Relaxed structures: Cu2ZnSnS4

Biaxial strain was applied to Cu2ZnSnS4 in the (001) plane. Positive strain is tensile. The atoms and the rest of the lattice relaxed, so that the only stress is the imposed one.

Cu2ZnSnS4 (I-4), -0.8% biaxial strain in the (001) plane, relaxed in r2SCAN (VASP):
{"group": "I-4", "cell": {"a": 5.37, "c": 10.927}, "sites": [["Cu", "2a", 0, 0, 0], ["Cu", "2c", 0, 0.5, 0.25], ["S", "8g", 0.2354, 0.7579, 0.129], ["Sn", "2b", 0, 0, 0.5], ["Zn", "2d", 0, 0.5, 0.75]]}

Cu2ZnSnS4 (I-4), -1.6% biaxial strain in the (001) plane, relaxed in r2SCAN (VASP):
{"group": "I-4", "cell": {"a": 5.326, "c": 11.034}, "sites": [["Cu", "2a", 0, 0, 0], ["Cu", "2c", 0, 0.5, 0.25], ["S", "8g", 0.2349, 0.7581, 0.1289], ["Sn", "2b", 0, 0, 0.5], ["Zn", "2d", 0, 0.5, 0.75]]}

Cu2ZnSnS4 (I-4), -2.4% biaxial strain in the (001) plane, relaxed in PBEsol (GPAW):
{"group": "I-4", "cell": {"a": 5.253, "c": 11.099}, "sites": [["Cu", "2a", 0, 0, 0], ["Cu", "2c", 0, 0.5, 0.25], ["S", "8g", 0.2319, 0.7598, 0.1295], ["Sn", "2b", 0, 0, 0.5], ["Zn", "2d", 0, 0.5, 0.75]]}

Cu2ZnSnS4 (I-4), -2.4% biaxial strain in the (001) plane, other dimensions held, relaxed in r2SCAN (VASP):
{"group": "I-4", "cell": {"a": 5.283, "c": 10.818}, "sites": [["Cu", "2a", 0, 0, 0], ["Cu", "2c", 0, 0.5, 0.25], ["S", "8g", 0.234, 0.7589, 0.1293], ["Sn", "2b", 0, 0, 0.5], ["Zn", "2d", 0, 0.5, 0.75]]}

Cu2ZnSnS4 (I-4), -2.4% biaxial strain in the (001) plane, other dimensions held, relaxed in PBEsol (GPAW):
{"group": "I-4", "cell": {"a": 5.253, "c": 10.766}, "sites": [["Cu", "2a", 0, 0, 0], ["Cu", "2c", 0, 0.5, 0.25], ["S", "8g", 0.2318, 0.7603, 0.13], ["Sn", "2b", 0, 0, 0.5], ["Zn", "2d", 0, 0.5, 0.75]]}
